AuCu2Hg (I-4m2)

AuCu2Hg was derived from AuCu2Zn (I-4m2) by replacing Zn by Mg, then replacing Mg by Hg.

How was it computed?
We optimised the atoms and lattice with plane-wave r2SCAN in our DFT code, keeping the symmetry. For comparison we relaxed it with the hybrid HSE06 (our DFT code) and PBEsol (our DFT code).

Computing times, on virtual CPUs of a shared AMD EPYC server
Method | k-points | One run
r2SCAN (our DFT code) | 13×13×13 | 2.8 min on 1 CPU
r2SCAN (VASP) | 13×13×13 | not given
PBEsol (our DFT code) | 13×13×13 | 85 s on 1 CPU
r2SCAN+SOC (our DFT code) | 13×13×13 | 3.9 min on 4 CPUs
HSE06 (our DFT code) | 11×11×11 | 1.8 min on 8 CPUs
RPA@r2SCAN (VASP) | n/a | not given
One run is the wall time to compute the 4-atom cell from scratch, at fixed geometry with those k-points, plus any analysis of its bands, orbitals and charges, which differs between methods. The RPA's time for a cell covers about twenty starts of its program, on the primitive cell and several k-meshes, which count as one run.

A machine-learned potential finds that this structure, once disturbed, distorts and gains at least 6 meV per atom. The Fermi velocity is from interpolated bands, which at times puts it 10 to 20% too low. HSE06 tends to make a metal's bands too wide and its moments too large, so a GGA is often nearer to measurement. The density of states is a broadened average over interpolated bands, and can be 20% or more from the value at the Fermi level itself.

What does the calculation predict?
Property | Method and value
Formation energy (eV/atom) | r2SCAN gives 0.077, HSE06 gives −0.008, PBEsol gives 0.042
Volume per atom (Å³) | r2SCAN gives 15.38, HSE06 gives 15.70, PBEsol gives 15.01
Density of states at E_F (states/eV per atom) | r2SCAN gives 0.28, HSE06 gives 0.23, PBEsol gives 0.29
Highest phonon at Γ (cm⁻¹) | HSE06 gives 151, PBEsol gives 163
Mean Fermi velocity (10⁵ m/s) | r2SCAN gives 12.4, HSE06 gives 14.6, PBEsol gives 11.7

It has no band gap in r2SCAN. It has none in HSE06 either.

What is known of its stability?
At 0 K, PBEsol finds almost no stiffness against one strain, though HSE06 finds no imaginary vibration at the zone centre. In r2SCAN it is unstable against its elements. The RPA's numerical error is about 5 meV per atom in a crystal with a clear gap and 15 in one without, or at times three times that, so it doesn't resolve smaller differences. In RPA@r2SCAN (VASP), at the r2SCAN geometry, this crystal's formation energy from the elements is 0.011 eV/atom.

Where are the atoms?
data_AuCu2Hg
_symmetry_space_group_name_H-M 'I-4m2'
_symmetry_Int_Tables_number 119
_cell_length_a 3.853
_cell_length_b 3.853
_cell_length_c 8.286
_cell_angle_alpha 90
_cell_angle_beta 90
_cell_angle_gamma 90
loop_
_atom_site_label
_atom_site_fract_x
_atom_site_fract_y
_atom_site_fract_z
Cu1 0 0 0
Cu2 0 0.5 0.25
Hg1 0.5 0 0.25
Au1 0 0 0.5